Crystal record: TiWAl2Co2 (P-4m2)

TiWAl2Co2 was derived from TiWCo4 (F-43m; itself made from TiCo2 by substitution) by making a 2 + 2 superlattice of Co and Al (001) planes.

The geometry is from PBE (VASP, 450 eV cutoff) under symmetry constraints. Values from the machine-learned potential MACE-MPA-0 follow a separate relaxation.

Computing times, on virtual CPUs of a shared server
Method | k-points | One run
PBE (VASP) | 7×7×5 | 2.2 min on 8 CPUs
MACE-MPA-0 | n/a | 5.1 s on 1 CPU
One run is the wall time to compute the 12-atom cell from scratch, at fixed geometry with those k-points, plus any analysis of its bands, orbitals and charges, which differs between methods.

The density of states is a broadened average over interpolated bands, and can be 20% or more from the value at the Fermi level itself. The spins were started parallel, and another order may lie lower.

data_TiWAl2Co2
_symmetry_space_group_name_H-M 'P-4m2'
_symmetry_Int_Tables_number 115
_cell_length_a 4.879
_cell_length_b 4.879
_cell_length_c 6.777
_cell_angle_alpha 90
_cell_angle_beta 90
_cell_angle_gamma 90
loop_
_atom_site_label
_atom_site_fract_x
_atom_site_fract_y
_atom_site_fract_z
Ti1 0.5 0.5 0.5
Ti2 0 0 0
Al1 0.2545 0 0.3609
Co1 0.5 0.2562 0.1181
W1 0 0.5 0.2386

Property | PBE | MACE-MPA-0
Formation energy (eV/atom) | −0.235 | −0.247
Spin moment per atom (μB) | 0.11 | n/a
Volume per atom (Å³) | 13.44 | 13.43
Bulk modulus (GPa) | n/a | 187
Density of states within 0.4 eV of E_F (states/eV per atom) | 0.97 | n/a

It has no band gap in PBE. The force field EAM disagrees on the volume per atom, giving 14.56 Å³.

At 0 K, MACE-MPA-0 finds no imaginary vibration in a supercell of 48 atoms.